Relaxed structures: HfPdTe4

In HfPdTe4, every Te atom was replaced by S or Se. Each began in the structure of HfPdTe4, and the atoms and the lattice relaxed within its symmetry.

HfPdTe4 (P2/m), unstable to distortion according to a learned potential, relaxed in r2SCAN+rVV10 (our DFT code):
{"group": "P2/m", "cell": {"a": 6.319, "b": 4.017, "c": 6.722, "beta": 91.45}, "sites": [["Hf", "1a", 0, 0, 0], ["Pd", "1f", 0, 0.5, 0.5], ["Te", "2m", 0.2442, 0, 0.6505], ["Te", "2n", 0.2727, 0.5, 0.1757]]}

HfPdTe4 (P2/m), unstable to distortion according to a learned potential, relaxed in rVV10 (our DFT code):
{"group": "P2/m", "cell": {"a": 6.194, "b": 4.093, "c": 6.923, "beta": 90.13}, "sites": [["Hf", "1a", 0, 0, 0], ["Pd", "1f", 0, 0.5, 0.5], ["Te", "2m", 0.2471, 0, 0.6475], ["Te", "2n", 0.284, 0.5, 0.1639]]}

HfPdTe4 (P2/m), unstable to distortion according to a learned potential, relaxed in rev-vdW-DF2 (CP2K):
{"group": "P2/m", "cell": {"a": 6.351, "b": 4.049, "c": 6.824, "beta": 90.61}, "sites": [["Hf", "1a", 0, 0, 0], ["Pd", "1f", 0, 0.5, 0.5], ["Te", "2m", 0.2469, 0, 0.6522], ["Te", "2n", 0.2727, 0.5, 0.171]]}

HfPdS4 (P2/m), relaxed in r2SCAN+rVV10 (our DFT code):
{"group": "P2/m", "cell": {"a": 5.728, "b": 3.59, "c": 5.973, "beta": 91.35}, "sites": [["Hf", "1a", 0, 0, 0], ["Pd", "1f", 0, 0.5, 0.5], ["S", "2m", 0.2392, 0, 0.6489], ["S", "2n", 0.2556, 0.5, 0.1787]]}

HfPdS4 (P2/m), relaxed in rev-vdW-DF2 (CP2K):
{"group": "P2/m", "cell": {"a": 5.668, "b": 3.601, "c": 5.949, "beta": 91.59}, "sites": [["Hf", "1a", 0, 0, 0], ["Pd", "1f", 0, 0.5, 0.5], ["S", "2m", 0.2463, 0, 0.6511], ["S", "2n", 0.2622, 0.5, 0.1763]]}

HfPdSe4 (P2/m), unstable to distortion according to a learned potential, relaxed in r2SCAN+rVV10 (our DFT code):
{"group": "P2/m", "cell": {"a": 5.992, "b": 3.741, "c": 6.208, "beta": 91.38}, "sites": [["Hf", "1a", 0, 0, 0], ["Pd", "1f", 0, 0.5, 0.5], ["Se", "2m", 0.2443, 0, 0.6498], ["Se", "2n", 0.2626, 0.5, 0.1771]]}

HfPdSe4 (P2/m), unstable to distortion according to a learned potential, relaxed in rVV10 (our DFT code):
{"group": "P2/m", "cell": {"a": 5.911, "b": 3.811, "c": 6.324, "beta": 91.13}, "sites": [["Hf", "1a", 0, 0, 0], ["Pd", "1f", 0, 0.5, 0.5], ["Se", "2m", 0.2515, 0, 0.6512], ["Se", "2n", 0.2717, 0.5, 0.172]]}

HfPdSe4 (P2/m), unstable to distortion according to a learned potential, relaxed in rev-vdW-DF2 (CP2K):
{"group": "P2/m", "cell": {"a": 5.999, "b": 3.767, "c": 6.216, "beta": 91.53}, "sites": [["Hf", "1a", 0, 0, 0], ["Pd", "1f", 0, 0.5, 0.5], ["Se", "2m", 0.2492, 0, 0.652], ["Se", "2n", 0.2671, 0.5, 0.1742]]}

HfPdSe4 (P2/m), held on the lattice of HfPdTe4, relaxed in r2SCAN+rVV10 (our DFT code):
{"group": "P2/m", "cell": {"a": 6.314, "b": 4.018, "c": 6.727, "beta": 91.46}, "sites": [["Hf", "1a", 0, 0, 0], ["Pd", "1f", 0, 0.5, 0.5], ["Se", "2m", 0.2098, 0, 0.6508], ["Se", "2n", 0.2265, 0.5, 0.1815]]}

HfPdSe4 (P2/m), held on the lattice of HfPdTe4, relaxed in rVV10 (our DFT code):
{"group": "P2/m", "cell": {"a": 6.196, "b": 4.093, "c": 6.925, "beta": 90.07}, "sites": [["Hf", "1a", 0, 0, 0], ["Pd", "1f", 0, 0.5, 0.5], ["Se", "2m", 0.2165, 0, 0.651], ["Se", "2n", 0.2344, 0.5, 0.1738]]}

HfPdSe4 (P2/m), held on the lattice of HfPdTe4, relaxed in rev-vdW-DF2 (CP2K):
{"group": "P2/m", "cell": {"a": 6.35, "b": 4.049, "c": 6.824, "beta": 90.63}, "sites": [["Hf", "1a", 0, 0, 0], ["Pd", "1f", 0, 0.5, 0.5], ["Se", "2m", 0.2114, 0, 0.6516], ["Se", "2n", 0.2282, 0.5, 0.1761]]}
